Relaxed structures: InSb

A uniaxial stress strained InSb along [1-100]. Positive strain is tensile. The atoms and the rest of the lattice relaxed, so that the only stress is the imposed one.

InSb (P63mc), +0.8% uniaxial strain along [1-100], relaxed in PBE (VASP):
{"group": "Cmc2_1", "cell": {"a": 4.666, "b": 8.171, "c": 7.691}, "sites": [["In", "4a", 0, 0.3335, 0.4999], ["Sb", "4a", 0, 0.3346, 0.1252]]}

InSb (P63mc), +0.8% uniaxial strain along [1-100], relaxed in PBE+D3 (CP2K):
{"group": "Cmc2_1", "cell": {"a": 4.638, "b": 8.124, "c": 7.65}, "sites": [["In", "4a", 0, 0.3334, 0.4998], ["Sb", "4a", 0, 0.3348, 0.1253]]}

InSb (P63mc), +1.6% uniaxial strain along [1-100], relaxed in PBE (VASP):
{"group": "Cmc2_1", "cell": {"a": 4.653, "b": 8.236, "c": 7.681}, "sites": [["In", "4a", 0, 0.333, 0.5002], ["Sb", "4a", 0, 0.3362, 0.1249]]}

InSb (P63mc), +1.6% uniaxial strain along [1-100], relaxed in PBE+D3 (CP2K):
{"group": "Cmc2_1", "cell": {"a": 4.624, "b": 8.189, "c": 7.64}, "sites": [["In", "4a", 0, 0.3326, 0.5001], ["Sb", "4a", 0, 0.3367, 0.125]]}

InSb (P63mc), +2.4% uniaxial strain along [1-100], relaxed in PBE (VASP):
{"group": "Cmc2_1", "cell": {"a": 4.641, "b": 8.301, "c": 7.671}, "sites": [["In", "4a", 0, 0.3324, 0.5005], ["Sb", "4a", 0, 0.3377, 0.1246]]}

InSb (P63mc), +2.4% uniaxial strain along [1-100], relaxed in PBE+D3 (CP2K):
{"group": "Cmc2_1", "cell": {"a": 4.612, "b": 8.253, "c": 7.629}, "sites": [["In", "4a", 0, 0.332, 0.5004], ["Sb", "4a", 0, 0.3384, 0.1247]]}

InSb (P63mc), +2.4% uniaxial strain along [1-100], other dimensions held, relaxed in PBE (VASP):
{"group": "Cmc2_1", "cell": {"a": 4.68, "b": 8.301, "c": 7.7}, "sites": [["In", "4a", 0, 0.3326, 0.5005], ["Sb", "4a", 0, 0.3366, 0.1246]]}

InSb (P63mc), +2.4% uniaxial strain along [1-100], other dimensions held, relaxed in PBE+D3 (CP2K):
{"group": "Cmc2_1", "cell": {"a": 4.653, "b": 8.253, "c": 7.659}, "sites": [["In", "4a", 0, 0.3326, 0.5004], ["Sb", "4a", 0, 0.3368, 0.1247]]}
